Crystal record: MgCo3O4 (P3m1)

MgCo3O4 was built from MgZn3O4 (P3m1; itself made from ZnO by substitution) by replacing Zn by Co.

The DFT code relaxed the cell in PBEsol, with the DFT code's soft PAW datasets, plane waves to 420 eV, Gaussian smearing of 0.1 eV. That geometry also served for the hybrid r2SCANh. A copy was also relaxed with the machine-learned potential MACE-MPA-0.

Computing times, on virtual CPUs of a shared Intel Xeon (Granite Rapids) server
Method | k-points | One run
PBEsol | 12×12×3 | 3.3 min on 2 CPUs
r2SCANh | 7×7×2 | 4.2 min on 4 CPUs
MACE-MPA-0 | n/a | under 1 s on 1 CPU
One run is the wall time to compute the 8-atom cell from scratch, at fixed geometry with those k-points, plus any analysis of its bands, orbitals and charges, which differs between methods.

Bulk MgCo3O4 was computed with parallel spins. At its relaxed geometry under PBEsol, the lower of two antiparallel starts ends about 85 meV per magnetic atom lower, so the moment, gap and stability given are not the ground state's.

Band gap (eV): PBEsol gives 0.00, r2SCANh gives 1.73
Formation energy (eV/atom): PBEsol gives −1.087
Spin moment per atom (μB): PBEsol gives 1.08, r2SCANh gives 1.12
Volume per atom (Å³): PBEsol gives 11.25, MACE-MPA-0 gives 12.37

It has no band gap in PBEsol.

At 0 K, PBEsol finds a vibration that is very soft or unstable.

The crystal is trigonal (P3m1). Its primitive cell in JSON:
{"lattice_angstrom": [[3.1765, 0.0, 0.0], [-1.5882, 2.7509, 0.0], [0.0, 0.0, 10.2987]], "species": ["O", "O", "O", "O", "Mg", "Co", "Co", "Co"], "fractional": [[0.6667, 0.3333, 0.4375], [0.3333, 0.6667, 0.1901], [0.6667, 0.3333, 0.9428], [0.3333, 0.6667, 0.6895], [0.3333, 0.6667, 0.4961], [0.6667, 0.3333, 0.2465], [0.3333, 0.6667, 0.0015], [0.6667, 0.3333, 0.7566]]}